Relaxed structures: LaYNi4Ga2

In LaYNi4Ga2, every Y atom was replaced by Gd, Dy, Er or Lu. Each began in the structure of LaYNi4Ga2, and the atoms and the lattice relaxed within its symmetry.

LaYNi4Ga2 (P-6m2), relaxed in PBEsol (our DFT code):
{"group": "P-6m2", "cell": {"a": 4.125, "c": 9.093}, "sites": [["Ga", "2h", "1/3", "2/3", 0.2636], ["La", "1e", "2/3", "1/3", 0], ["Ni", "2g", 0, 0, 0.2043], ["Ni", "2i", "2/3", "1/3", 0.3119], ["Y", "1b", 0, 0, 0.5]]}

LaYNi4Ga2 (P-6m2), relaxed in WC (GPAW):
{"group": "P-6m2", "cell": {"a": 4.139, "c": 9.089}, "sites": [["Ga", "2h", "1/3", "2/3", 0.2637], ["La", "1e", "2/3", "1/3", 0], ["Ni", "2g", 0, 0, 0.2039], ["Ni", "2i", "2/3", "1/3", 0.314], ["Y", "1b", 0, 0, 0.5]]}

LaYNi4Ga2 (P-6m2), relaxed in mBEEF (VASP):
{"group": "P-6m2", "cell": {"a": 4.132, "c": 9.339}, "sites": [["Ga", "2h", "1/3", "2/3", 0.2609], ["La", "1e", "2/3", "1/3", 0], ["Ni", "2g", 0, 0, 0.2074], ["Ni", "2i", "2/3", "1/3", 0.3057], ["Y", "1b", 0, 0, 0.5]]}

LaYNi4Ga2 (P-6m2), relaxed in HSE12s (our DFT code):
{"group": "P-6m2", "cell": {"a": 4.17, "c": 9.095}, "sites": [["Ga", "2h", "1/3", "2/3", 0.2633], ["La", "1e", "2/3", "1/3", 0], ["Ni", "2g", 0, 0, 0.2045], ["Ni", "2i", "2/3", "1/3", 0.3138], ["Y", "1b", 0, 0, 0.5]]}

LaGdNi4Ga2 (P-6m2), spin-polarized, relaxed in r2SCAN (our DFT code):
{"group": "P-6m2", "cell": {"a": 4.148, "c": 9.36}, "sites": [["Ga", "2h", "1/3", "2/3", 0.2605], ["Gd", "1b", 0, 0, 0.5], ["La", "1e", "2/3", "1/3", 0], ["Ni", "2g", 0, 0, 0.2095], ["Ni", "2i", "2/3", "1/3", 0.3058]]}

LaDyNi4Ga2 (P-6m2), spin-polarized, relaxed in r2SCAN (our DFT code):
{"group": "P-6m2", "cell": {"a": 4.138, "c": 9.284}, "sites": [["Dy", "1b", 0, 0, 0.5], ["Ga", "2h", "1/3", "2/3", 0.2633], ["La", "1e", "2/3", "1/3", 0], ["Ni", "2g", 0, 0, 0.2089], ["Ni", "2i", "2/3", "1/3", 0.3106]]}

LaErNi4Ga2 (P-6m2), spin-polarized, relaxed in r2SCAN (our DFT code):
{"group": "P-6m2", "cell": {"a": 4.138, "c": 9.203}, "sites": [["Er", "1b", 0, 0, 0.5], ["Ga", "2h", "1/3", "2/3", 0.2653], ["La", "1e", "2/3", "1/3", 0], ["Ni", "2g", 0, 0, 0.2107], ["Ni", "2i", "2/3", "1/3", 0.3138]]}

LaLuNi4Ga2 (P-6m2), relaxed in WC (GPAW):
{"group": "P-6m2", "cell": {"a": 4.123, "c": 8.942}, "sites": [["Ga", "2h", "1/3", "2/3", 0.268], ["La", "1e", "2/3", "1/3", 0], ["Lu", "1b", 0, 0, 0.5], ["Ni", "2g", 0, 0, 0.2052], ["Ni", "2i", "2/3", "1/3", 0.3258]]}

LaLuNi4Ga2 (P-6m2), relaxed in r2SCAN (our DFT code):
{"group": "P-6m2", "cell": {"a": 4.127, "c": 9.091}, "sites": [["Ga", "2h", "1/3", "2/3", 0.2686], ["La", "1e", "2/3", "1/3", 0], ["Lu", "1b", 0, 0, 0.5], ["Ni", "2g", 0, 0, 0.2103], ["Ni", "2i", "2/3", "1/3", 0.3227]]}

LaLuNi4Ga2 (P-6m2), relaxed in mBEEF (VASP):
{"group": "P-6m2", "cell": {"a": 4.115, "c": 9.059}, "sites": [["Ga", "2h", "1/3", "2/3", 0.2651], ["La", "1e", "2/3", "1/3", 0], ["Lu", "1b", 0, 0, 0.5], ["Ni", "2g", 0, 0, 0.2094], ["Ni", "2i", "2/3", "1/3", 0.3242]]}

LaLuNi4Ga2 (P-6m2), relaxed in HSE12s (our DFT code):
{"group": "P-6m2", "cell": {"a": 4.158, "c": 8.987}, "sites": [["Ga", "2h", "1/3", "2/3", 0.2668], ["La", "1e", "2/3", "1/3", 0], ["Lu", "1b", 0, 0, 0.5], ["Ni", "2g", 0, 0, 0.2062], ["Ni", "2i", "2/3", "1/3", 0.3211]]}

LaLuNi4Ga2 (P-6m2), relaxed in HSE06 (our DFT code):
{"group": "P-6m2", "cell": {"a": 4.159, "c": 9.002}, "sites": [["Ga", "2h", "1/3", "2/3", 0.2668], ["La", "1e", "2/3", "1/3", 0], ["Lu", "1b", 0, 0, 0.5], ["Ni", "2g", 0, 0, 0.2063], ["Ni", "2i", "2/3", "1/3", 0.3209]]}
